Magnetic moments of Y3Fe3Sb4 (Fdd2)

The starting structure is that of Y3Cu3Sb4 (I-43d), with Cu replaced by Fe.

Method
VASP relaxed the atoms and the lattice in PBE, with PBE PAW potentials (Fe_pv, Y_sv, Sb), a 520 eV cutoff, Gaussian smearing of 0.1 eV and 4×4×4 k-points along the computed cell's own vectors. The spins are collinear and spin–orbit coupling is left out, so no moment has an orbital part. An atom's moment is the part within a sphere round it, so the atoms' moments needn't add up to the cell's. In a test, such moments on V to Ni lay typically 0.2 to 0.4 μB from measured ordered moments. In a test, a search of spin orders like the one below ended with antiparallel spins for three in four known antiferromagnets, and with parallel ones for seven in eight ferromagnets.

Computing times, on virtual CPUs of a shared server
Method | k-points | Work | Runs | Total CPU time
PBE (VASP) | 4×4×4 | 1 cell of 20 atoms, relaxed | 8 | 8.1 h
A total includes any relaxation, mostly from another method's geometry, and further runs for band edges, spin states, other properties or references, whose cells and meshes can differ.

The PBE formation energy is against the pure elements, each relaxed by the same method, and has no fitted corrections. In a test on known compounds, such values lay typically 0.05 eV per atom from measured enthalpies, and over 0.18 in one case of ten. It doesn't show whether the crystal is stable against other compounds.

Structure
The crystal is orthorhombic (Fdd2). Its 20-atom cell in POSCAR format:
Y3Fe3Sb4
1.0
-4.8246 4.7809 4.7809
4.8246 -4.8321 4.8321
4.8246 4.8321 -4.8321
Fe Y Sb
6 6 8
Direct
0.3823 0.2537 0.6318
0.1177 0.7494 0.8714
0.25 0.6246 0.3746
0.75 0.8746 0.1246
0.6177 0.3714 0.2494
0.8823 0.1318 0.7537
0.8652 0.2486 0.1172
0.6348 0.752 0.3834
0.25 0.1182 0.8682
0.75 0.3682 0.6182
0.1348 0.8834 0.252
0.3652 0.6172 0.7486
0.6371 0.5036 0.0036
0.5018 0.9975 0.6379
0.9982 0.636 0.4957
0.8629 0.8664 0.8664
0.4982 0.9957 0.136
0.1371 0.5036 0.0036
0.0018 0.1379 0.4975
0.3629 0.3664 0.3664

Spin moments in μB, in the same order of atoms:
PBE: 2.03 2.03 1.89 −1.89 −2.03 −2.03 0.09 0.09 0.01 −0.01 −0.09 −0.09 0.01 0.00 0.00 0.01 0.00 −0.01 0.00 −0.01

Results
Property | Method and value
Net spin moment of the 20-atom cell | PBE gives 0.00 μB
Formation energy | PBE gives −0.458 eV/atom
Volume | PBE gives 22.29 Å³ per atom

In PBE the state given has antiparallel spins that cancel, and no gap or one of under 0.1 eV. Its spins started with sizes of 3 μB on Fe. The crystal was first relaxed from a start with parallel spins, and two other patterns of signs were then tried at that geometry. The lower lay 63 meV per atom of Fe below the first state, so it was relaxed in its turn and is the one given. The first had parallel spins, with a net moment of 12.76 μB for this cell. An order that wasn't tried may lie lower. The relaxation kept the symmetry of the atoms and their starting spins. Any distortions of under 0.02 Å were then averaged out. The crystal started in the space group I-43d and ended in Fdd2. That change may belong to this one state at 0 K, and need not be seen in a sample.